Relaxed structures: PbSnRu2O6

In PbSnRu2O6, one Ru atom in 6 (site 1 of 2) was replaced by V or Cr. All runs used one cell of 30 atoms, in which the atoms and the lattice relaxed.

PbSnRu2O6 (R3), spin-polarized, relaxed in r2SCAN:
{"group": "R3", "cell": {"a": 5.482, "c": 14.151}, "sites": [["O", "9b", 0.0308, 0.3384, 0.2937], ["O", "9b", 0.1033, 0.7442, 0.7825], ["Pb", "3a", 0, 0, 0.4867], ["Ru", "3a", 0, 0, 0.2163], ["Ru", "3a", 0, 0, 0.7141], ["Sn", "3a", 0, 0, 0.0083]]}

PbSnRu2O6 (R3), spin-polarized, relaxed in PBEsol (doubtful):
{"group": "R3", "cell": {"a": 5.581, "c": 13.147}, "sites": [["O", "9b", 0.0732, 0.3474, 0.2939], ["O", "9b", 0.103, 0.7412, 0.7873], ["Pb", "3a", 0, 0, 0.4773], ["Ru", "3a", 0, 0, 0.2201], ["Ru", "3a", 0, 0, 0.7197], ["Sn", "3a", 0, 0, 0.9932]]}

PbSnRu2O6 (R3), spin-polarized, relaxed in r2SCAN+rVV10:
{"group": "R3", "cell": {"a": 5.481, "c": 13.985}, "sites": [["O", "9b", 0.006, 0.3659, 0.0396], ["O", "9b", 0.0267, 0.5901, 0.5503], ["Pb", "3a", 0, 0, 0.5151], ["Ru", "3a", 0, 0, 0.2854], ["Ru", "3a", 0, 0, 0.7831], ["Sn", "3a", 0, 0, 0.9929]]}

PbSnRu2O6 (R3), spin-polarized, relaxed in HSE06:
{"group": "R3", "cell": {"a": 5.386, "c": 14.766}, "sites": [["O", "9b", 0.0283, 0.3441, 0.2954], ["O", "9b", 0.1023, 0.7511, 0.7784], ["Pb", "3a", 0, 0, 0.4955], ["Ru", "3a", 0, 0, 0.2139], ["Ru", "3a", 0, 0, 0.7108], ["Sn", "3a", 0, 0, 0.0122]]}

V substituting for Ru (site 1 of 2) in PbSnRu2O6 (R3), 1 in 6, spin-polarized, relaxed in r2SCAN:
30
Lattice="-5.5234 0 0 -2.7617 -4.7834 0 0 0 13.9048" pbc="T T T"
Sn 0 0 0.203
Ru -5.523 -3.189 0.655
O -4.22 -4.353 1.673
O -7.183 -3.736 1.673
O -5.167 -1.478 1.673
Pb -2.762 -1.594 1.941
V 0 0 3.24
O -2.992 -3.242 4.051
O -1.22 -0.97 4.051
O -4.073 -0.572 4.051
Sn -5.523 -3.189 4.612
Ru -2.762 -1.594 5.252
O -5.133 -4.661 6.262
O -6.994 -2.791 6.262
O -4.444 -2.115 6.262
Pb 0 0 6.732
Ru -5.523 -3.189 7.619
O -6.543 -4.63 8.712
O -3.766 -3.351 8.712
O -6.262 -1.586 8.712
Sn -2.762 -1.594 9.341
Ru 0 0 9.921
O -2.323 -3.055 10.86
O -4.246 -1.244 10.86
O -1.716 -0.485 10.86
Pb -5.523 -3.189 11.395
Ru -2.762 -1.594 12.272
O -3.743 -3.053 13.394
O -1.008 -1.715 13.394
O -3.534 -0.016 13.394

V substituting for Ru (site 1 of 2) in PbSnRu2O6 (R3), 1 in 6, spin-polarized, relaxed in PBEsol (doubtful):
30
Lattice="-5.5582 0 0 -2.7791 -4.8135 0 0 0 13.3221" pbc="T T T"
Sn 0 0 0.034
Ru -5.558 -3.209 0.667
O -4.24 -4.392 1.616
O -7.242 -3.759 1.616
O -5.192 -1.476 1.616
Pb -2.779 -1.604 1.807
V 0 0 3.07
O -3.071 -3.262 3.911
O -1.198 -1.029 3.911
O -4.068 -0.523 3.911
Sn -5.558 -3.209 4.337
Ru -2.779 -1.604 5.048
O -5.171 -4.701 6.024
O -7.044 -2.798 6.024
O -4.46 -2.128 6.024
Pb 0 0 6.423
Ru -5.558 -3.209 7.339
O -6.721 -4.483 8.371
O -3.874 -3.579 8.371
O -6.08 -1.565 8.371
Sn -2.779 -1.604 8.8
Ru 0 0 9.575
O -2.356 -3.08 10.487
O -4.269 -1.233 10.487
O -1.713 -0.5 10.487
Pb -5.558 -3.209 10.786
Ru -2.779 -1.604 11.787
O -6.135 -4.768 12.808
O -3.92 -2.929 12.808
O -6.62 -1.93 12.808

V substituting for Ru (site 1 of 2) in PbSnRu2O6 (R3), 1 in 6, spin-polarized, relaxed in r2SCAN+rVV10:
30
Lattice="-5.5161 0 0 -2.758 -4.7771 0 0 0 13.7655" pbc="T T T"
Sn 0 0 0.182
Ru -5.516 -3.185 0.656
O -4.211 -4.353 1.666
O -7.18 -3.731 1.666
O -5.157 -1.47 1.666
Pb -2.758 -1.592 1.917
V 0 0 3.196
O -2.998 -3.238 4.019
O -1.213 -0.978 4.019
O -4.063 -0.562 4.019
Sn -5.516 -3.185 4.534
Ru -2.758 -1.592 5.206
O -5.127 -4.655 6.204
O -6.984 -2.787 6.204
O -4.437 -2.113 6.204
Pb 0 0 6.643
Ru -5.516 -3.185 7.545
O -6.541 -4.613 8.627
O -3.767 -3.358 8.627
O -6.241 -1.583 8.627
Sn -2.758 -1.592 9.234
Ru 0 0 9.83
O -2.32 -3.048 10.76
O -4.238 -1.244 10.76
O -1.716 -0.485 10.76
Pb -5.516 -3.185 11.254
Ru -2.758 -1.592 12.157
O -3.744 -3.047 13.258
O -1.005 -1.719 13.258
O -3.525 -0.011 13.258

Cr substituting for Ru (site 1 of 2) in PbSnRu2O6 (R3), 1 in 6, spin-polarized, relaxed in r2SCAN:
30
Lattice="-5.4712 0 0 -2.7356 -4.7382 0 0 0 14.0883" pbc="T T T"
Sn 0 0 0.192
Ru -5.471 -3.159 0.666
O -4.195 -4.348 1.688
O -7.139 -3.67 1.688
O -5.08 -1.459 1.688
Pb -2.736 -1.579 2.115
Cr 0 0 3.101
O -3.477 -3.187 4.106
O -0.973 -1.418 4.106
O -3.757 -0.134 4.106
Sn -5.471 -3.159 4.765
Ru -2.736 -1.579 5.329
O -5.058 -4.613 6.287
O -6.937 -2.79 6.287
O -4.419 -2.074 6.287
Pb 0 0 6.832
Ru -5.471 -3.159 7.715
O -6.477 -4.621 8.821
O -3.702 -3.299 8.821
O -6.234 -1.556 8.821
Sn -2.736 -1.579 9.504
Ru 0 0 10.053
O -2.313 -3.036 11.023
O -4.209 -1.217 11.023
O -1.685 -0.485 11.023
Pb -5.471 -3.159 11.564
Ru -2.736 -1.579 12.456
O -6.234 -4.732 13.571
O -3.728 -3.033 13.571
O -6.452 -1.712 13.571

Cr substituting for Ru (site 1 of 2) in PbSnRu2O6 (R3), 1 in 6, spin-polarized, relaxed in PBEsol (doubtful):
30
Lattice="-5.5467 0 0 -2.7734 -4.8036 0 0 0 13.2513" pbc="T T T"
Sn 0 0 0.023
Ru -5.547 -3.202 0.689
O -4.24 -4.402 1.62
O -7.239 -3.734 1.62
O -5.161 -1.471 1.62
Pb -2.773 -1.601 1.917
Cr 0 0 2.949
O -3.251 -3.202 3.904
O -1.148 -1.215 3.904
O -3.921 -0.387 3.904
Sn -5.547 -3.202 4.289
Ru -2.773 -1.601 5.078
O -5.14 -4.684 6.003
O -7.033 -2.814 6.003
O -4.467 -2.11 6.003
Pb 0 0 6.295
Ru -5.547 -3.202 7.305
O -6.706 -4.511 8.305
O -3.834 -3.552 8.305
O -6.1 -1.544 8.305
Sn -2.773 -1.601 8.748
Ru 0 0 9.518
O -2.345 -3.073 10.429
O -4.262 -1.236 10.429
O -1.713 -0.494 10.429
Pb -5.547 -3.202 10.735
Ru -2.773 -1.601 11.737
O -6.144 -4.743 12.732
O -3.914 -2.95 12.732
O -6.582 -1.914 12.732

Cr substituting for Ru (site 1 of 2) in PbSnRu2O6 (R3), 1 in 6, spin-polarized, relaxed in r2SCAN+rVV10:
30
Lattice="-5.467 0 0 -2.7335 -4.7346 0 0 0 13.9525" pbc="T T T"
Sn 0 0 0.179
Ru -5.467 -3.156 0.664
O -4.191 -4.348 1.678
O -7.137 -3.665 1.678
O -5.073 -1.456 1.678
Pb -2.734 -1.578 2.081
Cr 0 0 3.073
O -3.47 -3.184 4.072
O -0.975 -1.413 4.072
O -3.756 -0.137 4.072
Sn -5.467 -3.156 4.705
Ru -2.734 -1.578 5.285
O -5.053 -4.608 6.237
O -6.931 -2.79 6.237
O -4.417 -2.072 6.237
Pb 0 0 6.742
Ru -5.467 -3.156 7.648
O -6.478 -4.611 8.735
O -3.701 -3.305 8.735
O -6.221 -1.553 8.735
Sn -2.734 -1.578 9.399
Ru 0 0 9.961
O -2.311 -3.032 10.924
O -4.204 -1.218 10.924
O -1.686 -0.485 10.924
Pb -5.467 -3.156 11.425
Ru -2.734 -1.578 12.341
O -6.225 -4.724 13.436
O -3.73 -3.029 13.436
O -6.446 -1.716 13.436
